Relaxed structures: ZrS2

The amount of Se in ZrS2 was varied, by putting it in place of one S atom (site 2 of 3) in cells of 36, 18 and 9 atoms. In each cell the atoms and the lattice relaxed.

ZrS2 (C2/m), relaxed in HSE06 (our DFT code):
{"group": "C2/m", "cell": {"a": 18.78, "b": 3.704, "c": 6.011, "beta": 90.65}, "sites": [["S", "4i", 0.0567, 0.5, 0.2259], ["S", "4i", 0.11, 0, 0.737], ["S", "4i", 0.2193, 0, 0.2719], ["Zr", "2a", 0, 0, 0], ["Zr", "4i", 0.1648, 0.5, 0.5085]]}

ZrS2 (C2/m), relaxed in r2SCAN+SOC (our DFT code):
{"group": "C2/m", "cell": {"a": 18.898, "b": 3.714, "c": 5.953, "beta": 90.72}, "sites": [["S", "4i", 0.0554, 0.5, 0.2329], ["S", "4i", 0.1113, 0, 0.7433], ["S", "4i", 0.2191, 0, 0.2683], ["Zr", "2a", 0, 0, 0], ["Zr", "4i", 0.1651, 0.5, 0.5092]]}

Se substituting for S (site 2 of 3) in ZrS2 (C2/m), 4.17% Se, relaxed in HSE06 (our DFT code):
36
Lattice="-0.0946 -7.4179 6.0186 0.0956 -7.4159 -6.0162 9.3997 1.8536 0.0571" pbc="T T T"
Zr 9.489 -5.562 -5.955
S 1.131 -5.559 -4.645
Se 4.202 -7.417 -4.527
S 7.414 -5.55 -4.372
Zr 6.382 -7.418 -3.007
Zr 6.347 -3.706 -3.008
Zr 3.133 -9.288 -2.93
Zr 3.134 -5.547 -2.93
S 2.084 -11.138 -1.57
S 5.294 -9.262 -1.612
S 2.103 -7.417 -1.571
S 5.295 -5.572 -1.611
S 2.085 -3.695 -1.572
S 5.298 -1.85 -1.601
S 8.348 -11.125 -1.292
S 8.367 -7.417 -1.297
S 8.351 -3.712 -1.296
Zr 0.009 -7.415 0.004
Zr 9.398 -9.275 0.072
Zr 9.396 -1.855 0.064
S 1.05 -9.27 1.365
S 1.054 -5.562 1.359
S 1.034 -1.857 1.37
S 7.305 -9.272 1.637
S 7.316 -5.563 1.64
S 7.32 -1.868 1.643
S 4.103 -11.119 1.672
S 4.105 -7.418 1.667
S 4.103 -3.717 1.67
Zr 6.259 -7.416 3.002
Zr 6.253 -3.713 3.007
Zr 3.052 -9.267 3.078
Zr 3.052 -5.567 3.078
S 1.986 -7.417 4.442
S 5.203 -5.565 4.416
S 8.252 -7.419 4.723

Se substituting for S (site 2 of 3) in ZrS2 (C2/m), 4.17% Se, relaxed in PBEsol (our DFT code):
36
Lattice="-0.1155 -7.3084 5.8264 0.1173 -7.305 -5.8221 9.4001 1.8255 0.0213" pbc="T T T"
Zr 9.506 -5.48 -5.797
Se 4.181 -7.307 -4.459
S 1.102 -5.48 -4.391
S 7.359 -5.47 -4.373
Zr 6.363 -7.307 -2.956
Zr 6.329 -3.649 -2.963
Zr 3.176 -9.15 -2.813
Zr 3.176 -5.465 -2.812
S 5.336 -9.126 -1.509
S 5.336 -5.487 -1.508
S 5.337 -1.821 -1.503
S 2.158 -10.973 -1.411
S 8.407 -10.959 -1.39
S 2.176 -7.307 -1.41
S 8.429 -7.31 -1.398
S 8.408 -3.656 -1.395
S 2.157 -3.639 -1.413
Zr 0.001 -10.964 0.018
Zr 0.008 -7.305 0.003
Zr 9.396 -1.827 0.03
S 0.992 -9.131 1.431
S 7.236 -9.135 1.445
S 0.996 -5.479 1.423
S 7.246 -5.481 1.448
S 0.984 -1.826 1.429
S 7.244 -1.839 1.449
S 4.065 -10.957 1.54
S 4.066 -7.309 1.532
S 4.065 -3.661 1.536
Zr 6.218 -7.306 2.854
Zr 6.215 -3.658 2.858
Zr 3.071 -9.132 2.997
Zr 3.071 -5.485 2.995
S 5.221 -5.484 4.322
S 2.029 -7.307 4.398
S 8.29 -7.311 4.429

Se substituting for S (site 2 of 3) in ZrS2 (C2/m), 4.17% Se, relaxed in r2SCAN (our DFT code):
36
Lattice="-0.0969 -7.438 5.9632 0.098 -7.4362 -5.961 9.4569 1.8585 0.0539" pbc="T T T"
Zr 9.549 -5.578 -5.903
S 1.117 -5.576 -4.563
Se 4.226 -7.437 -4.501
S 7.438 -5.567 -4.369
Zr 6.42 -7.437 -2.98
Zr 6.382 -3.716 -2.987
Zr 3.16 -9.313 -2.898
Zr 3.161 -5.563 -2.897
S 5.332 -9.289 -1.576
S 5.332 -5.586 -1.574
S 5.334 -1.856 -1.569
S 2.12 -11.169 -1.52
S 2.136 -7.437 -1.523
S 2.12 -3.705 -1.521
S 8.422 -11.156 -1.323
S 8.444 -7.438 -1.329
S 8.426 -3.721 -1.328
Zr 0.006 -7.433 0.006
Zr 9.456 -9.303 0.069
Zr 9.453 -1.857 0.059
S 1.032 -9.296 1.392
S 1.037 -5.576 1.386
S 1.018 -1.861 1.396
S 4.124 -11.15 1.634
S 7.329 -9.297 1.584
S 4.125 -7.438 1.627
S 7.338 -5.579 1.586
S 4.124 -3.726 1.632
S 7.342 -1.872 1.591
Zr 3.073 -9.294 3.05
Zr 6.288 -7.437 2.968
Zr 6.285 -3.722 2.972
Zr 3.074 -5.582 3.051
S 2.014 -7.437 4.43
S 5.237 -5.581 4.393
S 8.324 -7.439 4.636

Se substituting for S (site 2 of 3) in ZrS2 (C2/m), 4.17% Se, relaxed in r2SCAN+SOC (our DFT code):
36
Lattice="-0.0969 -7.4393 5.9637 0.0979 -7.4373 -5.9613 9.4569 1.8589 0.0539" pbc="T T T"
Zr 9.548 -5.579 -5.903
S 1.116 -5.576 -4.563
Se 4.225 -7.438 -4.501
S 7.438 -5.568 -4.371
Zr 6.417 -7.439 -2.981
Zr 6.382 -3.717 -2.987
Zr 3.158 -9.315 -2.899
Zr 3.159 -5.562 -2.898
S 5.331 -9.29 -1.576
S 5.332 -5.586 -1.575
S 5.335 -1.856 -1.569
S 2.121 -11.172 -1.519
S 2.138 -7.438 -1.521
S 2.121 -3.705 -1.52
S 8.423 -11.157 -1.324
S 8.443 -7.439 -1.329
S 8.426 -3.721 -1.328
Zr 0.008 -7.436 0.004
Zr 9.456 -9.303 0.069
Zr 9.453 -1.86 0.061
S 1.031 -9.297 1.393
S 1.035 -5.577 1.387
S 1.018 -1.861 1.397
S 4.124 -11.152 1.634
S 7.328 -9.298 1.583
S 4.126 -7.439 1.628
S 7.337 -5.579 1.585
S 4.123 -3.727 1.632
S 7.341 -1.872 1.59
Zr 6.291 -7.438 2.968
Zr 6.286 -3.723 2.973
Zr 3.074 -9.295 3.051
Zr 3.075 -5.583 3.051
S 2.015 -7.438 4.431
S 5.238 -5.581 4.394
S 8.325 -7.44 4.636

Se substituting for S (site 2 of 3) in ZrS2 (C2/m), 4.17% Se, relaxed in LDA (CP2K):
36
Lattice="-0.1158 -7.2265 5.6726 0.1178 -7.2234 -5.6688 9.3486 1.8049 0.019" pbc="T T T"
Zr 9.453 -5.42 -5.644
Se 4.151 -7.225 -4.373
S 7.28 -5.411 -4.313
S 1.06 -5.42 -4.214
Zr 6.316 -7.225 -2.875
Zr 6.283 -3.609 -2.893
Zr 3.173 -9.049 -2.729
Zr 3.172 -5.403 -2.728
S 8.399 -10.836 -1.417
S 5.315 -9.028 -1.426
S 8.423 -7.229 -1.425
S 5.315 -5.421 -1.425
S 8.401 -3.614 -1.421
S 5.314 -1.801 -1.428
S 2.188 -10.855 -1.316
S 2.201 -7.225 -1.315
S 2.186 -3.595 -1.318
Zr 0.003 -10.843 0.016
Zr 0.006 -7.222 0.004
Zr 9.346 -1.805 0.026
S 7.159 -9.034 1.349
S 7.166 -5.419 1.35
S 4.039 -7.227 1.447
S 0.951 -5.417 1.447
S 7.168 -1.815 1.357
S 4.036 -10.836 1.458
S 0.946 -9.029 1.454
S 4.036 -3.618 1.455
S 0.944 -1.805 1.451
Zr 6.17 -7.225 2.769
Zr 6.169 -3.616 2.775
Zr 3.067 -9.031 2.916
Zr 3.068 -5.423 2.915
S 8.28 -7.23 4.25
S 5.199 -5.423 4.242
S 2.043 -7.225 4.321

Se substituting for S (site 2 of 3) in ZrS2 (C2/m), 8.33% Se, relaxed in HSE06 (our DFT code):
18
Lattice="-0.0892 -3.7124 6.0256 0.0895 -3.7119 -6.0253 9.4115 1.8558 0.067" pbc="T T T"
Zr 9.485 -1.858 -5.941
Se 4.213 -3.714 -4.529
S 7.422 -1.841 -4.357
Zr 6.392 -3.715 -3
Zr 3.137 -1.845 -2.938
S 2.096 -3.711 -1.579
S 5.292 -1.871 -1.607
S 8.367 -3.709 -1.281
S 8.341 -0.005 -1.264
Zr 0.011 -3.71 0.01
S 1.049 -5.57 1.363
S 1.049 -1.854 1.364
S 4.117 -3.711 1.683
S 7.346 -1.872 1.675
Zr 6.258 -3.71 3.033
Zr 3.046 -1.867 3.091
S 1.971 -3.714 4.435
S 5.202 -1.842 4.422

Se substituting for S (site 2 of 3) in ZrS2 (C2/m), 8.33% Se, relaxed in PBEsol (our DFT code):
18
Lattice="-0.1111 -3.6568 5.8281 0.1116 -3.6557 -5.8274 9.4156 1.8275 0.03" pbc="T T T"
Zr 9.504 -1.83 -5.781
Se 4.192 -3.657 -4.462
S 7.364 -1.817 -4.363
Zr 6.372 -3.659 -2.947
Zr 3.18 -1.817 -2.821
S 5.335 -1.839 -1.503
S 2.176 -3.655 -1.413
S 8.436 -3.65 -1.386
S 8.407 -0.008 -1.371
Zr 0.016 -3.655 0.01
S 0.99 -5.49 1.43
S 0.997 -1.822 1.426
S 4.081 -3.656 1.547
S 7.274 -1.84 1.477
Zr 6.222 -3.653 2.877
Zr 3.068 -1.841 3.009
S 5.223 -1.818 4.327
S 2.018 -3.657 4.393

Se substituting for S (site 2 of 3) in ZrS2 (C2/m), 8.33% Se, relaxed in r2SCAN (our DFT code):
18
Lattice="-0.0933 -3.7234 5.9686 0.0936 -3.7229 -5.9683 9.4702 1.8612 0.0608" pbc="T T T"
Zr 9.547 -1.863 -5.89
Se 4.235 -3.725 -4.504
S 7.444 -1.848 -4.362
Zr 6.428 -3.726 -2.978
Zr 3.163 -1.85 -2.906
S 5.333 -1.875 -1.575
S 2.136 -3.722 -1.524
S 8.448 -3.72 -1.317
S 8.422 -0.005 -1.302
Zr 0.012 -3.721 0.01
S 1.028 -5.587 1.394
S 1.029 -1.859 1.393
S 4.136 -3.722 1.645
S 7.365 -1.876 1.613
Zr 6.292 -3.72 2.993
Zr 3.068 -1.874 3.066
S 2.003 -3.724 4.43
S 5.239 -1.848 4.397

Se substituting for S (site 2 of 3) in ZrS2 (C2/m), 8.33% Se, relaxed in r2SCAN+SOC (our DFT code):
18
Lattice="-0.0935 -3.7234 5.9695 0.0937 -3.7229 -5.9692 9.4698 1.8613 0.0606" pbc="T T T"
Zr 9.547 -1.863 -5.891
Se 4.235 -3.725 -4.505
S 7.445 -1.848 -4.363
Zr 6.428 -3.726 -2.979
Zr 3.163 -1.85 -2.906
S 5.333 -1.875 -1.575
S 2.136 -3.722 -1.525
S 8.447 -3.72 -1.318
S 8.421 -0.005 -1.303
Zr 0.012 -3.721 0.009
S 1.028 -5.586 1.394
S 1.029 -1.86 1.393
S 4.135 -3.722 1.645
S 7.364 -1.875 1.614
Zr 6.291 -3.721 2.993
Zr 3.068 -1.874 3.066
S 2.003 -3.724 4.43
S 5.239 -1.848 4.397

Se substituting for S (site 2 of 3) in ZrS2 (C2/m), 8.33% Se, relaxed in LDA (CP2K):
18
Lattice="-0.1126 -3.6164 5.6813 0.1132 -3.6155 -5.6807 9.3628 1.8071 0.0255" pbc="T T T"
Zr 9.452 -1.811 -5.638
Se 4.163 -3.617 -4.385
S 7.286 -1.798 -4.311
Zr 6.329 -3.619 -2.877
Zr 3.176 -1.799 -2.746
S 8.428 -3.61 -1.414
S 5.316 -1.817 -1.429
S 8.399 -0.008 -1.4
S 2.202 -3.616 -1.322
Zr 0.016 -3.614 0.01
S 0.954 -1.802 1.448
S 7.196 -1.818 1.383
S 0.946 -5.429 1.454
S 4.05 -3.616 1.469
Zr 6.175 -3.613 2.795
Zr 3.063 -1.82 2.938
S 2.032 -3.617 4.325
S 5.201 -1.799 4.254

Se substituting for S (site 2 of 3) in ZrS2 (C2/m), 16.7% Se, relaxed in HSE06 (our DFT code):
9
Lattice="0 3.7226 0 -0.0786 0 6.0409 9.4282 -1.8613 0.0849" pbc="T T T"
Zr 9.423 1.861 0.112
S 1.057 1.861 1.361
Se 4.149 0 1.523
S 7.38 1.861 1.728
Zr 6.311 0 3.072
Zr 3.046 1.861 3.105
S 1.983 0 4.439
S 5.203 1.861 4.436
S 8.276 0 4.812

Se substituting for S (site 2 of 3) in ZrS2 (C2/m), 16.7% Se, relaxed in PBEsol (our DFT code):
9
Lattice="0 3.6662 0 -0.0993 0 5.8392 9.4343 -1.8331 0.0495" pbc="T T T"
Zr 9.426 1.833 0.076
Se 4.11 0 1.388
S 1.004 1.833 1.425
S 7.3 1.833 1.525
Zr 6.272 0 2.923
Zr 3.069 1.833 3.021
S 5.224 1.833 4.345
S 2.039 0 4.401
S 8.329 0 4.501

Se substituting for S (site 2 of 3) in ZrS2 (C2/m), 16.7% Se, relaxed in r2SCAN (our DFT code):
9
Lattice="0 3.7342 0 -0.0834 0 5.985 9.4883 -1.8671 0.0775" pbc="T T T"
Zr 9.483 1.867 0.104
S 1.036 1.867 1.392
Se 4.165 0 1.491
S 7.397 1.867 1.663
Zr 6.345 0 3.033
Zr 3.068 1.867 3.082
S 2.017 0 4.437
S 5.242 1.867 4.41
S 8.355 0 4.715

Se substituting for S (site 2 of 3) in ZrS2 (C2/m), 16.7% Se, relaxed in r2SCAN+SOC (our DFT code):
9
Lattice="0 3.7344 0 -0.0836 0 5.9872 9.4872 -1.8672 0.0771" pbc="T T T"
Zr 9.481 1.867 0.104
S 1.036 1.867 1.391
Se 4.165 0 1.491
S 7.397 1.867 1.664
Zr 6.345 0 3.034
Zr 3.067 1.867 3.083
S 2.016 0 4.438
S 5.241 1.867 4.412
S 8.353 0 4.717

Se substituting for S (site 2 of 3) in ZrS2 (C2/m), 16.7% Se, relaxed in LDA (CP2K):
9
Lattice="0 3.6276 0 -0.1022 0 5.7015 9.382 -1.8138 0.0427" pbc="T T T"
Zr 9.373 1.814 0.069
Se 4.078 0 1.322
S 0.959 1.814 1.45
S 7.221 1.814 1.43
Zr 6.228 0 2.846
Zr 3.063 1.814 2.955
S 2.054 0 4.342
S 8.32 0 4.331
S 5.205 1.814 4.275
